Relaxed structures: Sc4RhCu2Ga

In Sc4RhCu2Ga, every Ga atom was replaced by Al, In, Sn or Pb. Each began in the structure of Sc4RhCu2Ga, and the atoms and the lattice relaxed within its symmetry.

Sc4RhCu2Ga (R-3m), relaxed in PBEsol (VASP):
{"group": "R-3m", "cell": {"a": 4.572, "c": 22.442}, "sites": [["Cu", "6c", 0, 0, 0.2463], ["Ga", "3b", 0, 0, 0.5], ["Rh", "3a", 0, 0, 0], ["Sc", "6c", 0, 0, 0.1211], ["Sc", "6c", 0, 0, 0.372]]}

Sc4RhCu2Al (R-3m), relaxed in PBEsol (VASP):
{"group": "R-3m", "cell": {"a": 4.588, "c": 22.58}, "sites": [["Al", "3b", 0, 0, 0.5], ["Cu", "6c", 0, 0, 0.2412], ["Rh", "3a", 0, 0, 0], ["Sc", "6c", 0, 0, 0.1187], ["Sc", "6c", 0, 0, 0.3706]]}

Sc4RhCu2In (R-3m), relaxed in PBEsol (VASP):
{"group": "R-3m", "cell": {"a": 4.652, "c": 22.816}, "sites": [["Cu", "6c", 0, 0, 0.2434], ["In", "3b", 0, 0, 0.5], ["Rh", "3a", 0, 0, 0], ["Sc", "6c", 0, 0, 0.1159], ["Sc", "6c", 0, 0, 0.3685]]}

Sc4RhCu2Sn (R-3m), relaxed in PBEsol (VASP):
{"group": "R-3m", "cell": {"a": 4.652, "c": 22.828}, "sites": [["Cu", "6c", 0, 0, 0.2467], ["Rh", "3a", 0, 0, 0], ["Sc", "6c", 0, 0, 0.1165], ["Sc", "6c", 0, 0, 0.3685], ["Sn", "3b", 0, 0, 0.5]]}

Sc4RhCu2Pb (R-3m), relaxed in PBEsol (VASP):
{"group": "R-3m", "cell": {"a": 4.675, "c": 23.077}, "sites": [["Cu", "6c", 0, 0, 0.25], ["Pb", "3b", 0, 0, 0.5], ["Rh", "3a", 0, 0, 0], ["Sc", "6c", 0, 0, 0.115], ["Sc", "6c", 0, 0, 0.3679]]}

Sc4RhCu2Pb (R-3m), held on the lattice of Sc4RhCu2Ga, relaxed in r2SCAN (VASP):
{"group": "R-3m", "cell": {"a": 4.613, "c": 22.658}, "sites": [["Cu", "6c", 0, 0, 0.2497], ["Pb", "3b", 0, 0, 0.5], ["Rh", "3a", 0, 0, 0], ["Sc", "6c", 0, 0, 0.116], ["Sc", "6c", 0, 0, 0.3682]]}

Sc4RhCu2Pb (R-3m), held on the lattice of Sc4RhCu2Ga, relaxed in PBEsol (VASP):
{"group": "R-3m", "cell": {"a": 4.572, "c": 22.442}, "sites": [["Cu", "6c", 0, 0, 0.2478], ["Pb", "3b", 0, 0, 0.5], ["Rh", "3a", 0, 0, 0], ["Sc", "6c", 0, 0, 0.1159], ["Sc", "6c", 0, 0, 0.368]]}
